Relaxed structures: Zn2Sn2P3Sb

In Zn2Sn2P3Sb, one Sb atom in 4 was replaced by Si, Se or Bi. All runs used one cell of 32 atoms, in which the atoms and the lattice relaxed.

Zn2Sn2P3Sb (C2), relaxed in HSEsol:
{"group": "C2", "cell": {"a": 12.891, "b": 5.768, "c": 5.784, "beta": 116.54}, "sites": [["P", "2b", 0, 0.7921, 0.5], ["P", "4c", 0.25, 0.2709, 0.7649], ["Sb", "2a", 0, 0.2367, 0], ["Sn", "4c", 0.1285, 0.5349, 0.3913], ["Zn", "4c", 0.135, 0.0007, 0.8623]]}

Si substituting for Sb in Zn2Sn2P3Sb (C2), 1 in 4, relaxed in r2SCAN:
32
Lattice="2.5704 5.7722 -5.1612 2.5704 -5.7722 -5.1612 -10.3827 5.7722 -5.2133" pbc="T T T"
P -6.494 4.585 -12.949
P -3.952 1.547 -11.554
Zn 0.782 2.876 -11.069
Zn -5.68 5.778 -11.06
Sb -1.336 4.238 -10.348
Zn 3.027 -0.001 -9.609
Zn -3.454 2.876 -9.628
P 1.281 1.547 -9.143
P -5.156 4.464 -9.131
Sn -0.727 0.105 -8.453
Sn -7.151 3.096 -8.341
Sn -0.682 5.987 -8.31
Sn -7.103 8.848 -8.349
P -2.604 1.7 -7.762
P -2.638 7.473 -7.773
Sn 1.909 -2.676 -7.194
Sn -4.56 0.215 -7.226
Sn 1.861 3.076 -7.187
Sn -4.515 5.877 -7.083
P -0.086 -1.308 -6.405
P -6.531 1.59 -6.377
P -0.127 4.447 -6.351
Zn -8.269 5.771 -5.927
Zn -1.971 2.977 -5.845
Sb 2.57 -4.422 -5.161
Sb 2.57 1.345 -5.161
Si -3.906 4.246 -5.187
Zn 0.438 0.006 -4.476
Zn -5.842 2.977 -4.53
P -1.281 1.589 -3.997
P -7.685 4.447 -4.024
P 1.252 -1.187 -2.587

Si substituting for Sb in Zn2Sn2P3Sb (C2), 1 in 4, relaxed in PBEsol:
32
Lattice="2.5577 5.7406 -5.1319 2.5577 -5.7406 -5.1319 -10.3336 5.7406 -5.1847" pbc="T T T"
P -6.464 4.576 -12.875
P -3.936 1.541 -11.48
Zn 0.787 2.855 -11.01
Zn -5.642 5.746 -11.002
Sb -1.33 4.193 -10.29
Zn -3.447 2.855 -9.57
Zn 3.001 -0.003 -9.549
P 1.276 1.541 -9.101
P -5.123 4.444 -9.091
Sn -0.729 0.103 -8.411
Sn -7.118 3.082 -8.3
Sn -0.681 5.957 -8.266
Sn -7.071 8.802 -8.305
P -2.588 1.706 -7.717
P -2.63 7.447 -7.732
Sn -4.538 0.216 -7.183
Sn 1.9 -2.659 -7.148
Sn 1.852 3.062 -7.143
Sn -4.489 5.844 -7.037
P -0.095 -1.296 -6.358
P -6.506 1.587 -6.33
P -0.134 4.424 -6.304
Zn -8.219 5.738 -5.899
Zn -1.952 2.961 -5.816
Si -3.888 4.197 -5.158
Sb 2.558 -4.421 -5.132
Sb 2.558 1.315 -5.132
Zn -5.824 2.961 -4.501
Zn 0.424 0.006 -4.446
P -1.27 1.587 -3.987
P -7.641 4.424 -4.013
P 1.246 -1.164 -2.573

Se substituting for Sb in Zn2Sn2P3Sb (C2), 1 in 4, relaxed in r2SCAN:
32
Lattice="2.5946 5.8072 -5.2077 2.5946 -5.8072 -5.2077 -10.3713 5.8072 -5.2058" pbc="T T T"
P -6.44 4.62 -13.015
P -3.908 1.535 -11.624
Zn 0.816 2.892 -11.115
Zn -5.653 5.834 -11.125
Sb -1.294 4.27 -10.414
Zn 3.082 -0.007 -9.689
Zn -3.404 2.892 -9.714
P 1.321 1.535 -9.205
P -5.139 4.45 -9.219
Sn -7.152 3.121 -8.378
Sn -0.625 6.012 -8.376
Sn -7.081 8.902 -8.38
Sn -0.674 0.178 -8.35
P -2.627 1.721 -7.804
P -2.555 7.529 -7.817
Sn -4.508 5.985 -7.272
Sn 1.97 -2.687 -7.244
Sn -4.557 0.205 -7.245
Sn 1.899 3.095 -7.242
P -0.043 -1.358 -6.402
P -6.517 1.605 -6.412
P -0.094 4.477 -6.399
Zn -1.841 2.912 -5.914
Zn -8.264 5.801 -5.932
Sb 2.595 -4.446 -5.208
Sb 2.595 1.36 -5.208
Se -3.888 4.326 -5.207
Zn 0.471 0.027 -4.497
Zn -5.936 2.912 -4.5
P -1.26 1.605 -4.001
P -7.683 4.477 -4.015
P 1.258 -1.187 -2.606

Se substituting for Sb in Zn2Sn2P3Sb (C2), 1 in 4, relaxed in PBEsol:
32
Lattice="2.5831 5.7778 -5.1814 2.5831 -5.7778 -5.1814 -10.3083 5.7778 -5.1712" pbc="T T T"
P -6.383 4.61 -12.936
P -3.89 1.527 -11.546
Zn 0.825 2.873 -11.057
Zn -5.594 5.803 -11.058
Sb -1.28 4.232 -10.358
Zn -3.385 2.873 -9.658
Zn 3.067 -0.015 -9.633
P 1.33 1.527 -9.169
P -5.097 4.425 -9.173
Sn -0.662 0.188 -8.299
Sn -7.112 3.106 -8.329
Sn -0.612 5.984 -8.328
Sn -7.032 8.85 -8.338
P -2.607 1.727 -7.762
P -2.535 7.505 -7.772
Sn 1.97 -2.672 -7.205
Sn -4.53 0.206 -7.206
Sn 1.889 3.073 -7.196
Sn -4.48 5.965 -7.235
P -0.045 -1.353 -6.361
P -6.479 1.605 -6.359
P -0.095 4.453 -6.35
Zn -1.832 2.905 -5.882
Zn -8.209 5.763 -5.901
Sb 2.583 -4.443 -5.181
Sb 2.583 1.321 -5.181
Se -3.863 4.309 -5.176
Zn 0.452 0.025 -4.476
Zn -5.894 2.905 -4.471
P -1.246 1.605 -3.994
P -7.63 4.453 -4.002
P 1.241 -1.168 -2.598

Se substituting for Sb in Zn2Sn2P3Sb (C2), 1 in 4, relaxed in HSE06:
32
Lattice="2.5875 5.8094 -5.2262 2.5875 -5.8094 -5.2262 -10.4028 5.8094 -5.2541" pbc="T T T"
P -6.492 4.6 -13.103
P -3.926 1.542 -11.719
Zn 0.785 2.89 -11.159
Zn -5.697 5.833 -11.205
Sb -1.32 4.296 -10.466
Zn -3.425 2.89 -9.774
Zn 3.059 -0.005 -9.735
P -5.127 -1.327 -9.252
P -5.184 4.451 -9.272
P 1.286 1.542 -9.214
Sn -0.689 0.167 -8.374
Sn -7.182 3.115 -8.439
Sn -0.649 6.013 -8.417
Sn -7.115 8.906 -8.438
P -2.585 7.513 -7.861
P -2.643 1.703 -7.846
Sn 1.954 -2.695 -7.268
Sn -4.578 0.203 -7.29
Sn 1.888 3.097 -7.269
Sn -4.539 5.977 -7.332
P -6.532 1.607 -6.483
P -0.101 4.482 -6.455
P -0.044 -1.358 -6.434
Zn -8.287 5.804 -5.972
Zn -1.87 2.917 -5.936
Sb 2.588 -4.435 -5.226
Sb 2.588 1.382 -5.226
Se -3.908 4.373 -5.24
Zn 0.469 0.024 -4.501
Zn -5.945 2.917 -4.544
P -1.283 1.607 -3.997
P 1.265 -1.21 -2.604

Bi substituting for Sb in Zn2Sn2P3Sb (C2), 1 in 4, relaxed in r2SCAN:
32
Lattice="2.6128 5.8223 -5.2237 2.6128 -5.8223 -5.2237 -10.4076 5.8223 -5.2037" pbc="T T T"
P -3.933 1.588 -11.652
Zn 0.838 2.924 -11.159
Zn -5.69 5.825 -11.161
Sb -1.285 4.279 -10.437
Zn 3.103 0.017 -9.724
Zn -3.407 2.924 -9.715
P -5.171 -1.324 -9.208
P 1.364 1.588 -9.223
P -5.148 4.498 -9.228
Sn -0.627 0.205 -8.398
Sn -7.134 3.123 -8.392
Sn -0.639 6.031 -8.402
Sn -7.164 8.95 -8.378
P 3.899 -1.193 -7.84
P -2.585 1.712 -7.833
P -9.081 4.629 -7.811
P -2.597 7.534 -7.818
Sn 1.952 -2.699 -7.259
Sn 1.982 3.128 -7.273
Sn -4.555 6.028 -7.253
Sn -4.543 0.209 -7.249
P -0.034 -1.324 -6.423
P -6.555 1.569 -6.435
P -0.011 4.498 -6.443
Zn -1.684 2.871 -5.967
Zn -8.285 5.839 -5.927
Sb 2.613 -4.449 -5.224
Sb 2.613 1.382 -5.224
Bi -3.897 4.189 -5.214
Zn 0.508 0.002 -4.49
Zn -6.111 2.871 -4.46
P -1.24 1.569 -3.992

Bi substituting for Sb in Zn2Sn2P3Sb (C2), 1 in 4, relaxed in PBEsol:
32
Lattice="2.6018 5.7901 -5.1974 2.6018 -5.7901 -5.1974 -10.3527 5.7901 -5.172" pbc="T T T"
P -3.913 1.584 -11.577
Zn 0.85 2.907 -11.106
Zn -5.646 5.791 -11.105
Sb -1.274 4.231 -10.382
Zn 3.079 0.016 -9.671
Zn -3.397 2.907 -9.659
P -5.138 -1.31 -9.167
P 1.365 1.584 -9.187
P -5.112 4.479 -9.189
Sn -0.622 0.204 -8.361
Sn -7.095 3.108 -8.35
Sn -0.635 5.999 -8.363
Sn -7.127 8.903 -8.335
P 3.88 -1.171 -7.8
P -2.568 1.718 -7.792
P -9.029 4.619 -7.766
P -2.581 7.508 -7.774
Sn 1.945 -2.682 -7.217
Sn -4.514 0.209 -7.203
Sn 1.978 3.113 -7.232
Sn -4.527 5.994 -7.206
P -0.037 -1.311 -6.378
P -6.524 1.565 -6.388
P -0.011 4.48 -6.399
Zn -1.656 2.851 -5.942
Zn -8.228 5.806 -5.896
Sb 2.602 -4.448 -5.197
Sb 2.602 1.352 -5.197
Bi -3.875 4.135 -5.185
Zn 0.496 0.001 -4.462
Zn -6.095 2.851 -4.428
P -1.227 1.565 -3.981

Bi substituting for Sb in Zn2Sn2P3Sb (C2), 1 in 4, relaxed in HSEsol:
32
Lattice="2.5886 5.7732 -5.1861 2.5886 -5.7732 -5.1861 -10.3312 5.7732 -5.1762" pbc="T T T"
P -3.905 1.576 -11.587
Zn 0.821 2.899 -11.082
Zn -5.656 5.776 -11.087
Sb -1.283 4.252 -10.367
Zn 3.073 0.017 -9.658
Zn -3.386 2.899 -9.653
P -5.122 4.462 -9.157
P -5.144 -1.311 -9.137
P 1.339 1.576 -9.148
Sn -0.629 0.202 -8.341
Sn -7.085 3.094 -8.34
Sn -0.641 5.978 -8.346
Sn -7.114 8.872 -8.327
P 3.863 -1.194 -7.784
P -2.572 1.688 -7.781
P -9.017 4.579 -7.765
P -2.582 7.461 -7.768
Sn 1.931 -2.679 -7.209
Sn -4.513 0.205 -7.203
Sn 1.96 3.099 -7.221
Sn -4.525 5.976 -7.208
P -0.033 -1.312 -6.392
P -6.502 1.557 -6.408
P -0.01 4.463 -6.412
Zn -1.681 2.849 -5.924
Zn -8.227 5.79 -5.89
Sb 2.589 -4.402 -5.186
Sb 2.589 1.38 -5.186
Bi -3.871 4.166 -5.181
Zn 0.502 0.003 -4.461
Zn -6.062 2.849 -4.439
P -1.241 1.557 -3.954

Bi substituting for Sb in Zn2Sn2P3Sb (C2), 1 in 4, relaxed in HSE06:
32
Lattice="2.6128 5.8303 -5.2399 2.6128 -5.8303 -5.2399 -10.4294 5.8303 -5.2306" pbc="T T T"
P -3.938 1.593 -11.717
Zn 0.827 2.928 -11.198
Zn -5.711 5.834 -11.203
Sb -1.295 4.304 -10.475
Zn 3.102 0.018 -9.757
Zn -3.418 2.928 -9.753
P -5.197 -1.323 -9.224
P 1.347 1.593 -9.233
P -5.176 4.506 -9.243
Sn -0.634 0.203 -8.427
Sn -7.153 3.124 -8.427
Sn -0.646 6.036 -8.433
Sn -7.181 8.959 -8.415
P 3.9 -1.217 -7.864
P -2.597 1.693 -7.861
P -9.104 4.613 -7.846
P -2.607 7.524 -7.85
Sn 1.949 -2.706 -7.283
Sn -4.558 0.206 -7.278
Sn 1.977 3.129 -7.296
Sn -4.569 6.034 -7.283
P -0.028 -1.324 -6.467
P -6.559 1.574 -6.484
P -0.006 4.508 -6.487
Zn -1.698 2.878 -5.986
Zn -8.306 5.848 -5.954
Sb 2.613 -4.436 -5.24
Sb 2.613 1.403 -5.24
Bi -3.908 4.217 -5.235
Zn 0.507 0.004 -4.507
Zn -6.119 2.878 -4.485
P -1.258 1.574 -3.987
